Relaxed structures: BaZnSn

In BaZnSn, a fraction x of the Zn atoms was replaced by Cd. Every composition used one cell of 12 atoms with 4 of these sites, and the atoms and the lattice relaxed.

BaZnSn (Cmcm), relaxed in r2SCAN:
{"group": "Cmcm", "cell": {"a": 4.689, "b": 8.13, "c": 9.982}, "sites": [["Ba", "4a", 0, 0, 0], ["Sn", "4c", 0, 0.3335, 0.75], ["Zn", "4c", 0, 0.3337, 0.25]]}

BaZnSn (Cmcm), relaxed in HISS:
{"group": "Cmcm", "cell": {"a": 4.707, "b": 8.152, "c": 9.924}, "sites": [["Ba", "4a", 0, 0, 0], ["Sn", "4c", 0, 0.3333, 0.75], ["Zn", "4c", 0, 0.3334, 0.25]]}

BaZnSn (Cmcm), relaxed in HSE06:
{"group": "Cmcm", "cell": {"a": 4.728, "b": 8.188, "c": 9.907}, "sites": [["Ba", "4a", 0, 0, 0], ["Sn", "4c", 0, 0.3334, 0.75], ["Zn", "4c", 0, 0.3334, 0.25]]}

Ba4Zn3CdSn4 (Imm2), relaxed in PBEsol:
{"group": "Imm2", "cell": {"a": 4.709, "b": 19.388, "c": 8.174}, "sites": [["Ba", "4d", 0, 0.1254, 0.0027], ["Ba", "4d", 0, 0.3731, 0.9979], ["Cd", "2b", 0, 0.5, 0.3346], ["Sn", "2a", 0, 0, 0.6545], ["Sn", "2b", 0, 0.5, 0.6766], ["Sn", "4d", 0, 0.2517, 0.3337], ["Zn", "2a", 0, 0, 0.3323], ["Zn", "4d", 0, 0.2496, 0.6667]]}

Ba4Zn3CdSn4 (Imm2), relaxed in HISS:
{"group": "Imm2", "cell": {"a": 4.766, "b": 19.777, "c": 8.258}, "sites": [["Ba", "4d", 0, 0.1253, 0.9978], ["Ba", "4d", 0, 0.3738, 0.0018], ["Cd", "2b", 0, 0.5, 0.6662], ["Sn", "2a", 0, 0, 0.3438], ["Sn", "2b", 0, 0.5, 0.3242], ["Sn", "4d", 0, 0.2512, 0.6665], ["Zn", "2a", 0, 0, 0.6673], ["Zn", "4d", 0, 0.2495, 0.3332]]}

Ba4Zn3CdSn4 (Imm2), relaxed in HSE06:
{"group": "Imm2", "cell": {"a": 4.788, "b": 19.737, "c": 8.295}, "sites": [["Ba", "4d", 0, 0.1253, 0.9978], ["Ba", "4d", 0, 0.3738, 0.0018], ["Cd", "2b", 0, 0.5, 0.6662], ["Sn", "2a", 0, 0, 0.3438], ["Sn", "2b", 0, 0.5, 0.3242], ["Sn", "4d", 0, 0.2513, 0.6665], ["Zn", "2a", 0, 0, 0.6673], ["Zn", "4d", 0, 0.2496, 0.3332]]}

Ba2ZnCdSn2 (C2/m), relaxed in PBEsol:
{"group": "C2/m", "cell": {"a": 20.92, "b": 4.775, "c": 8.283, "beta": 113.25}, "sites": [["Ba", "2a", 0, 0, 0], ["Ba", "2d", 0, 0.5, 0.5], ["Ba", "4i", 0.2484, 0.5, 0.7433], ["Cd", "4i", 0.1255, 0, 0.792], ["Sn", "4i", 0.1228, 0, 0.4468], ["Sn", "4i", 0.1275, 0.5, 0.9726], ["Zn", "4i", 0.1244, 0.5, 0.2918]]}

Ba2ZnCdSn2 (C2/m), relaxed in HISS:
{"group": "C2/m", "cell": {"a": 21.402, "b": 4.822, "c": 8.357, "beta": 112.95}, "sites": [["Ba", "2a", 0, 0, 0], ["Ba", "2d", 0, 0.5, 0.5], ["Ba", "4i", 0.2491, 0.5, 0.7449], ["Cd", "4i", 0.1255, 0, 0.7923], ["Sn", "4i", 0.1236, 0, 0.4484], ["Sn", "4i", 0.1266, 0.5, 0.9702], ["Zn", "4i", 0.1243, 0.5, 0.2912]]}

Ba2ZnCdSn2 (C2/m), relaxed in HSE06:
{"group": "C2/m", "cell": {"a": 21.366, "b": 4.844, "c": 8.394, "beta": 113.1}, "sites": [["Ba", "2a", 0, 0, 0], ["Ba", "2d", 0, 0.5, 0.5], ["Ba", "4i", 0.2491, 0.5, 0.7447], ["Cd", "4i", 0.1256, 0, 0.7924], ["Sn", "4i", 0.1234, 0, 0.4481], ["Sn", "4i", 0.1267, 0.5, 0.9703], ["Zn", "4i", 0.1245, 0.5, 0.2915]]}

Ba4ZnCd3Sn4 (Imm2), relaxed in PBEsol:
{"group": "Imm2", "cell": {"a": 4.852, "b": 18.972, "c": 8.403}, "sites": [["Ba", "4d", 0, 0.1234, 0.0032], ["Ba", "4d", 0, 0.375, 0.9973], ["Cd", "2b", 0, 0.5, 0.3329], ["Cd", "4d", 0, 0.2492, 0.6668], ["Sn", "2a", 0, 0, 0.6556], ["Sn", "2b", 0, 0.5, 0.676], ["Sn", "4d", 0, 0.2538, 0.3337], ["Zn", "2a", 0, 0, 0.3334]]}

Ba4ZnCd3Sn4 (Imm2), relaxed in HISS:
{"group": "Imm2", "cell": {"a": 4.885, "b": 19.603, "c": 8.459}, "sites": [["Ba", "4d", 0, 0.124, 0.0025], ["Ba", "4d", 0, 0.3752, 0.9979], ["Cd", "2b", 0, 0.5, 0.3329], ["Cd", "4d", 0, 0.2493, 0.6668], ["Sn", "2a", 0, 0, 0.657], ["Sn", "2b", 0, 0.5, 0.6751], ["Sn", "4d", 0, 0.2521, 0.3335], ["Zn", "2a", 0, 0, 0.3338]]}

Ba4ZnCd3Sn4 (Imm2), relaxed in HSE06:
{"group": "Imm2", "cell": {"a": 4.909, "b": 19.529, "c": 8.497}, "sites": [["Ba", "4d", 0, 0.124, 0.9974], ["Ba", "4d", 0, 0.3752, 0.0022], ["Cd", "2b", 0, 0.5, 0.6671], ["Cd", "4d", 0, 0.2493, 0.3332], ["Sn", "2a", 0, 0, 0.3431], ["Sn", "2b", 0, 0.5, 0.3249], ["Sn", "4d", 0, 0.2523, 0.6666], ["Zn", "2a", 0, 0, 0.6663]]}

BaCdSn (Cmcm), relaxed in r2SCAN:
{"group": "Cmcm", "cell": {"a": 4.952, "b": 8.571, "c": 9.737}, "sites": [["Ba", "4a", 0, 0, 0], ["Cd", "4c", 0, 0.3333, 0.25], ["Sn", "4c", 0, 0.3333, 0.75]]}

BaCdSn (Cmcm), relaxed in PBEsol:
{"group": "Cmcm", "cell": {"a": 4.917, "b": 8.51, "c": 9.383}, "sites": [["Ba", "4a", 0, 0, 0], ["Cd", "4c", 0, 0.3333, 0.25], ["Sn", "4c", 0, 0.3334, 0.75]]}

BaCdSn (Cmcm), relaxed in HISS:
{"group": "Cmcm", "cell": {"a": 4.942, "b": 8.555, "c": 9.752}, "sites": [["Ba", "4a", 0, 0, 0], ["Cd", "4c", 0, 0.3333, 0.25], ["Sn", "4c", 0, 0.3333, 0.75]]}

BaCdSn (Cmcm), relaxed in HSE06:
{"group": "Cmcm", "cell": {"a": 4.964, "b": 8.592, "c": 9.715}, "sites": [["Ba", "4a", 0, 0, 0], ["Cd", "4c", 0, 0.3333, 0.25], ["Sn", "4c", 0, 0.3333, 0.75]]}
